Relaxed structures: AuIn

In AuIn, every In atom was replaced by Al, Ga or Sn. Each began in the structure of AuIn, and the atoms and the lattice relaxed within its symmetry.

AuIn (P4/mmm), unstable to distortion according to a learned potential, relaxed in r2SCAN (our DFT code):
{"group": "P4/mmm", "cell": {"a": 3.768, "c": 2.898}, "sites": [["Au", "1a", 0, 0, 0], ["In", "1d", 0.5, 0.5, 0.5]]}

AuAl (Cmmm), unstable to distortion according to a learned potential, relaxed in r2SCAN (our DFT code):
{"group": "Cmmm", "cell": {"a": 4.471, "b": 5.356, "c": 2.819}, "sites": [["Al", "2c", 0, 0.5, 0.5], ["Au", "2a", 0, 0, 0]]}

AuAl (Cmmm), unstable to distortion according to a learned potential, relaxed in PBEsol (VASP):
{"group": "Cmmm", "cell": {"a": 4.465, "b": 5.163, "c": 2.849}, "sites": [["Al", "2c", 0, 0.5, 0.5], ["Au", "2a", 0, 0, 0]]}

AuGa (Cmmm), unstable to distortion according to a learned potential, relaxed in r2SCAN (our DFT code):
{"group": "Cmmm", "cell": {"a": 4.436, "b": 6.056, "c": 2.773}, "sites": [["Au", "2a", 0, 0, 0], ["Ga", "2c", 0, 0.5, 0.5]]}

AuGa (Cmmm), unstable to distortion according to a learned potential, relaxed in PBEsol (VASP) (doubtful: it relaxed to a cell whose proportions differ from the given one's by over 8%):
{"group": "Cmmm", "cell": {"a": 4.493, "b": 5.608, "c": 2.781}, "sites": [["Au", "2a", 0, 0, 0], ["Ga", "2c", 0, 0.5, 0.5]]}

AuAl (P4/mmm), held on the lattice of AuIn, relaxed in r2SCAN (our DFT code):
{"group": "P4/mmm", "cell": {"a": 3.767, "c": 2.898}, "sites": [["Al", "1d", 0.5, 0.5, 0.5], ["Au", "1a", 0, 0, 0]]}

AuAl (P4/mmm), held on the lattice of AuIn, relaxed in PBEsol (VASP):
{"group": "P4/mmm", "cell": {"a": 3.715, "c": 2.898}, "sites": [["Al", "1d", 0.5, 0.5, 0.5], ["Au", "1a", 0, 0, 0]]}
